Crystal record: ZnBiO2I (I4mm)

ZnBiO2I was built from CaBiO2I (I4mm) by replacing Ca by Zn.

Our DFT code relaxed the cell in HSE06, with our DFT code's soft PAW datasets, plane waves to 420 eV, Gaussian smearing of 0.02 eV. A copy was also relaxed with r2SCAN (our DFT code) and the machine-learned potential MACE-MPA-0.

Computing times, on virtual CPUs of a shared AMD EPYC server
Method | k-points | One run
HSE06 (our DFT code) | 7×7×7 | 72 s on 4 CPUs
r2SCAN (our DFT code) | 7×7×7 | 48 s on 1 CPU
r2SCAN+D4 (our DFT code) | 7×7×7 | 42 s on 1 CPU
DD-r2SCANH (our DFT code) | 4×4×4 | 98 s on 1 CPU
MACE-MPA-0 | n/a | under 1 s on 1 CPU
One run is the wall time to compute the 5-atom cell from scratch, at fixed geometry with those k-points, plus any analysis of its bands, orbitals and charges, which differs between methods. One run of DD-r2SCANH (our DFT code) leaves out the run for its permittivity.

A machine-learned potential finds that this structure, once disturbed, distorts and gains at least 88 meV per atom. Spin-orbit coupling is left out of the properties listed below, though the crystal holds Bi and I. The formation energy's elemental references include the I2 molecule.

data_ZnBiO2I
_symmetry_space_group_name_H-M 'I4mm'
_symmetry_Int_Tables_number 107
_cell_length_a 3.928
_cell_length_b 3.928
_cell_length_c 13.119
_cell_angle_alpha 90
_cell_angle_beta 90
_cell_angle_gamma 90
loop_
_atom_site_label
_atom_site_fract_x
_atom_site_fract_y
_atom_site_fract_z
O1 0 0.5 0.0758
Zn1 0 0 0.0329
I1 0 0 0.3231
Bi1 0 0 0.6632

At 0 K, HSE06 finds no imaginary vibration at the zone centre, though PBEsol in our DFT code finds it unstable against strain.

Property | Method and value
Band gap (eV) | HSE06 gives 2.40, r2SCAN gives 1.97
Formation energy (eV/atom) | HSE06 gives −1.059, r2SCAN gives −1.181, MACE-MPA-0 gives −1.186
Volume per atom (Å³) | HSE06 gives 20.24, r2SCAN gives 19.88, MACE-MPA-0 gives 21.73
Harmonic-mean electron mass (m_e) | r2SCAN gives 0.278

In HSE06 the gap is indirect. SOGGA11 in the program VASP disagrees on the volume per atom, giving 24.86 Å³. All-electron LDA in the program FLEUR disagrees on the band gap, giving 1.33 eV.